Crystal record: Sc6MnGeN (F-43m)

This crystal was built from Sc6Sn2N (Fm-3m) by replacing 50% of the Sn by Ge in an ordered pattern, then replacing Sn by Mn.

PBEsol: plane-wave DFT (Quantum ESPRESSO), gave the structure
HSE06: hybrid DFT (VASP), at the PBEsol geometry
PET-OMat-S: machine-learned potential, relaxed for itself
r2SCAN: meta-GGA DFT (GPAW), at the PBEsol geometry

Computing times, on virtual CPUs of a shared AMD EPYC server
Method | k-points | One run
PBEsol (Quantum ESPRESSO) | 6×6×6 | 3.3 min on 8 CPUs
r2SCAN (GPAW) | 6×6×6 | not given
MS-B86bl (VASP) | 6×6×6 | not given
HSE06 (VASP) | 6×6×6 | not given
PET-OMat-S | n/a | under 1 s on 1 CPU
One run is the wall time to compute the 9-atom cell from scratch, at fixed geometry with those k-points, plus any analysis of its bands, orbitals and charges, which differs between methods. HSE06 (VASP) takes its exact exchange from every second k-point along each axis.

A machine-learned potential finds that this structure, once disturbed, distorts and gains at least 57 meV per atom. The formation energy's elemental references include antiferromagnetic fcc Mn. HSE06 tends to make a metal's bands too wide and its moments too large, so a GGA is often nearer to measurement. The density of states is a broadened average over interpolated bands, and can be 20% or more from the value at the Fermi level itself. The spins were started parallel, and another order may lie lower.

Property | Method and value
Formation energy (eV/atom) | PBEsol gives −0.630, PET-OMat-S gives −0.558
Spin moment per atom (μB) | PBEsol gives 0.34, HSE06 gives 0.23, r2SCAN gives 0.26
Volume per atom (Å³) | PBEsol gives 18.26, PET-OMat-S gives 18.82
Bulk modulus (GPa) | PET-OMat-S gives 81
Density of states at E_F (states/eV per atom) | PBEsol gives 0.96, HSE06 gives 0.60, r2SCAN gives 0.87

It has no band gap in PBEsol, and the states at the Fermi level are mainly Sc d. It has none in HSE06 either.

At 0 K, PET-OMat-S finds it unstable, with imaginary vibration at the zone centre (down to 106i cm⁻¹).

The crystal is cubic, F-43m (No. 216), with a = 8.695 Å. Its sites are N 4a (0, 0, 0); Sc 24f (0, 0, 0.247); Ge 4d (1/4, 1/4, 3/4); Mn 4c (1/4, 1/4, 1/4).